Crystal record: Zr2W3N5 (P-6m2)

This crystal was derived from Ti2W3N5 (P-6m2; itself made from WN by substitution) by replacing Ti by Zr.

How was it computed?
r2SCAN: meta-GGA DFT (our DFT code), gave the structure
PBEsol: plane-wave DFT (our DFT code), relaxed for itself

Computing times, on virtual CPUs of a shared AMD EPYC server
Method | k-points | One run
r2SCAN (our DFT code) | 13×13×2 | 54 s on 1 CPU
PBEsol (our DFT code) | 13×13×2 | 25 s on 1 CPU
SCAN (VASP) | 13×13×2 | not given
MS-PBEl (VASP) | 13×13×2 | not given
HSE06 (our DFT code) | 12×12×2 | 50 s on 4 CPUs
One run is the wall time to compute the 10-atom cell from scratch, at fixed geometry with those k-points, plus any analysis of its bands, orbitals and charges, which differs between methods.

The resistivity is only the part that phonons cause in a perfect, ordered crystal, by the Boltzmann equation with harmonic phonons and no thermal expansion. In tests, half of 74 compounds measured 1.1 to 2 times r2SCAN's value, or 1.2 to 2.1 times PBEsol's, in part from their defects. A quarter measured more, carbides often several times as much, and a few about a third less than was computed. Spin-orbit coupling is left out, and can matter with W: in tests with Ta, W, Re, Ir and Pt, leaving it out put the resistivity 4 to 36% low. The mean over directions is the inverse of the mean conductivity, and is near a polycrystal's value.

Where are the atoms?
data_Zr2W3N5
_symmetry_space_group_name_H-M 'P-6m2'
_symmetry_Int_Tables_number 187
_cell_length_a 2.935
_cell_length_b 2.935
_cell_length_c 14.696
_cell_angle_alpha 90
_cell_angle_beta 90
_cell_angle_gamma 120
loop_
_atom_site_label
_atom_site_fract_x
_atom_site_fract_y
_atom_site_fract_z
N1 0.6667 0.3333 0.3163
N2 0.6667 0.3333 0.0893
N3 0.6667 0.3333 0.5
Zr1 0 0 0.2026
W1 0 0 0
W2 0 0 0.4043

What does the calculation predict?
Method | Formation energy (eV/atom) | Volume per atom (Å³) | Resistivity from phonons at 300 K (mean over directions), in μΩ cm | Bulk modulus (GPa)
r2SCAN | −0.850 | 10.96 | 54.8 | n/a
PBEsol | −0.905 | 10.77 | 53.1 | 326

It has no band gap in r2SCAN, and the states at the Fermi level are mainly W d and Zr d. It has none in HSE06 either.

What is known of its stability?
At 0 K, r2SCAN finds no imaginary vibration in a supercell of 500 atoms.